Relaxed structures: V2O5

Biaxial strain was applied to V2O5 in the (100) plane. Positive strain is tensile. The atoms and the rest of the lattice relaxed, so that the only stress is the imposed one.

V2O5 (Pmmn), -3% biaxial strain in the (100) plane, relaxed in r2SCAN:
{"group": "Pmmn", "origin": 2, "cell": {"a": 3.606, "b": 11.173, "c": 4.246}, "sites": [["O", "2a", 0.25, 0.25, 0.9993], ["O", "4e", 0.25, 0.1027, 0.4877], ["O", "4e", 0.25, 0.5702, 0.9865], ["V", "4e", 0.25, 0.0992, 0.1172]]}

V2O5 (Pmmn), -3% biaxial strain in the (100) plane, relaxed in PBEsol:
{"group": "Pmmn", "origin": 2, "cell": {"a": 3.601, "b": 11.167, "c": 4.237}, "sites": [["O", "2a", 0.25, 0.25, 0.001], ["O", "4e", 0.25, 0.1023, 0.4896], ["O", "4e", 0.25, 0.5703, 0.9858], ["V", "4e", 0.25, 0.0989, 0.117]]}

V2O5 (Pmmn), -3% biaxial strain in the (100) plane, relaxed in r2SCAN+rVV10:
{"group": "Pmmn", "origin": 2, "cell": {"a": 3.605, "b": 11.216, "c": 4.096}, "sites": [["O", "2a", 0.25, 0.25, 0.0007], ["O", "4e", 0.25, 0.1016, 0.4994], ["O", "4e", 0.25, 0.5706, 0.9892], ["V", "4e", 0.25, 0.0993, 0.1145]]}

V2O5 (Pmmn), -1.5% biaxial strain in the (100) plane, relaxed in r2SCAN+rVV10:
{"group": "Pmmn", "origin": 2, "cell": {"a": 3.569, "b": 11.389, "c": 4.16}, "sites": [["O", "2a", 0.25, 0.25, 0.0039], ["O", "4e", 0.25, 0.1025, 0.4926], ["O", "4e", 0.25, 0.5695, 0.9922], ["V", "4e", 0.25, 0.1006, 0.1136]]}

V2O5 (Pmmn), +1.5% biaxial strain in the (100) plane, relaxed in r2SCAN+rVV10:
{"group": "Pmmn", "origin": 2, "cell": {"a": 3.501, "b": 11.736, "c": 4.286}, "sites": [["O", "2a", 0.25, 0.25, 0.0081], ["O", "4e", 0.25, 0.104, 0.477], ["O", "4e", 0.25, 0.5683, 0.0012], ["V", "4e", 0.25, 0.1031, 0.1092]]}

V2O5 (Pmmn), +3% biaxial strain in the (100) plane, relaxed in r2SCAN+rVV10:
{"group": "Pmmn", "origin": 2, "cell": {"a": 3.467, "b": 11.91, "c": 4.35}, "sites": [["O", "2a", 0.25, 0.25, 0.0087], ["O", "4e", 0.25, 0.1048, 0.468], ["O", "4e", 0.25, 0.5683, 0.0073], ["V", "4e", 0.25, 0.1045, 0.1057]]}

V2O5 (Pmmn), +3% biaxial strain in the (100) plane, other dimensions held, relaxed in r2SCAN+rVV10:
{"group": "Pmmn", "origin": 2, "cell": {"a": 3.535, "b": 11.91, "c": 4.35}, "sites": [["O", "2a", 0.25, 0.25, 0.0076], ["O", "4e", 0.25, 0.1042, 0.4656], ["O", "4e", 0.25, 0.5678, 0.0012], ["V", "4e", 0.25, 0.1037, 0.1035]]}
